Relaxed structures: TaNb3C4

In TaNb3C4, one Nb atom in 12 (site 2 of 2) was replaced by Sb or Hf. All runs used one cell of 32 atoms, in which the atoms and the lattice relaxed.

TaNb3C4 (P-6m2), relaxed in PBEsol (VASP):
{"group": "P-6m2", "cell": {"a": 3.68, "c": 8.8}, "sites": [["C", "1e", "2/3", "1/3", 0], ["C", "1f", "2/3", "1/3", 0.5], ["C", "2h", "1/3", "2/3", 0.2508], ["Nb", "1c", "1/3", "2/3", 0], ["Nb", "2i", "2/3", "1/3", 0.2497], ["Ta", "1d", "1/3", "2/3", 0.5]]}

Sb substituting for Nb (site 2 of 2) in TaNb3C4 (P-6m2), 1 in 12, relaxed in PBEsol (VASP):
{"group": "P3m1", "cell": {"a": 7.369, "c": 8.887}, "sites": [["C", "1a", 0, 0, 0.4749], ["C", "1a", 0, 0, 0.9659], ["C", "1b", "1/3", "2/3", 0.2224], ["C", "1b", "1/3", "2/3", 0.7205], ["C", "3d", 0.0001, 0.5001, 0.4717], ["C", "3d", 0.3305, 0.1653, 0.7205], ["C", "3d", 0.337, 0.1685, 0.2229], ["C", "3d", 0.5002, 0.0003, 0.9709], ["Nb", "1a", 0, 0, 0.7222], ["Nb", "1b", "1/3", "2/3", 0.9716], ["Nb", "3d", 0.0003, 0.5002, 0.7217], ["Nb", "3d", 0.3357, 0.1679, 0.9641], ["Nb", "3d", 0.5008, 0.0017, 0.2209], ["Sb", "1a", 0, 0, 0.2183], ["Ta", "1b", "1/3", "2/3", 0.471], ["Ta", "3d", 0.3356, 0.1678, 0.4785]]}

Hf substituting for Nb (site 2 of 2) in TaNb3C4 (P-6m2), 1 in 12, relaxed in PBEsol (VASP):
{"group": "P3m1", "cell": {"a": 7.375, "c": 8.822}, "sites": [["C", "1a", 0, 0, 0.4721], ["C", "1a", 0, 0, 0.97], ["C", "1b", "1/3", "2/3", 0.2222], ["C", "1b", "1/3", "2/3", 0.7203], ["C", "3d", 0.0001, 0.5001, 0.9707], ["C", "3d", 0.0003, 0.5001, 0.4718], ["C", "3d", 0.3322, 0.1661, 0.7204], ["C", "3d", 0.3434, 0.1717, 0.2224], ["Hf", "1a", 0, 0, 0.2207], ["Nb", "1a", 0, 0, 0.722], ["Nb", "1b", "1/3", "2/3", 0.9731], ["Nb", "3d", 0.0006, 0.5003, 0.7217], ["Nb", "3d", 0.3345, 0.1673, 0.969], ["Nb", "3d", 0.5001, 0.0003, 0.2208], ["Ta", "1b", "1/3", "2/3", 0.4693], ["Ta", "3d", 0.3345, 0.1673, 0.4733]]}
